CaPb3Ag4Bi4 (Cm)

CaPb3Ag4Bi4 was derived from CaAgBi (P63mc) by replacing 75% of the Ca by Pb in an ordered pattern.

PBEsol: plane-wave DFT (our DFT code), gave the structure
HSE06: hybrid DFT (our DFT code), at the PBEsol geometry
MACE-MPA-0: machine-learned potential, relaxed for itself
r2SCAN: meta-GGA DFT (VASP), at the PBEsol geometry

Computing times, on virtual CPUs of a shared AMD EPYC server
Method | k-points | One run
PBEsol (our DFT code) | 7×7×7 | 1.8 min on 4 CPUs
r2SCAN (VASP) | 7×7×7 | not given
HSE06 (our DFT code) | 7×7×7 | 2.9 min on 16 CPUs
MACE-MPA-0 | n/a | under 1 s on 1 CPU
One run is the wall time to compute the 12-atom cell from scratch, at fixed geometry with those k-points, plus any analysis of its bands, orbitals and charges, which differs between methods.

HSE06 tends to make a metal's bands too wide and its moments too large, so a GGA is often nearer to measurement. The density of states is a broadened average over interpolated bands, and can be 20% or more from the value at the Fermi level itself.

The crystal is monoclinic (Cm). Its primitive cell in extended XYZ format, in Å:
12
Lattice="-4.9295 0 0 0 8.4757 0.0064 -2.4648 -4.2443 -7.6508" pbc="T T T"
Pb -2.465 4.191 -7.57
Pb -4.93 -0.015 -7.492
Pb -4.93 0.053 -3.619
Ca -2.465 4.228 -3.818
Ag -2.465 -1.47 -6.339
Ag -4.93 2.833 -6.306
Ag -4.93 5.68 -2.492
Ag -2.465 1.415 -2.435
Bi -2.465 7.018 -1.717
Bi -4.93 2.887 -1.722
Bi -4.93 -2.827 -5.476
Bi -2.465 1.389 -5.485

At 0 K, MACE-MPA-0 finds no imaginary vibration in a supercell of 48 atoms. Its PBEsol energy of mixing from CaAgBi and PbAgBi in the P63mc structure is +13 meV/atom.

Formation energy (eV/atom): PBEsol gives −0.097, MACE-MPA-0 gives −0.105
Volume per atom (Å³): PBEsol gives 26.63, MACE-MPA-0 gives 28.66
Bulk modulus (GPa): MACE-MPA-0 gives 38
Density of states within 0.4 eV of E_F (states/eV per atom): PBEsol gives 0.28, HSE06 gives 0.20, r2SCAN gives 0.23

It has no band gap in PBEsol. It has none in HSE06 either.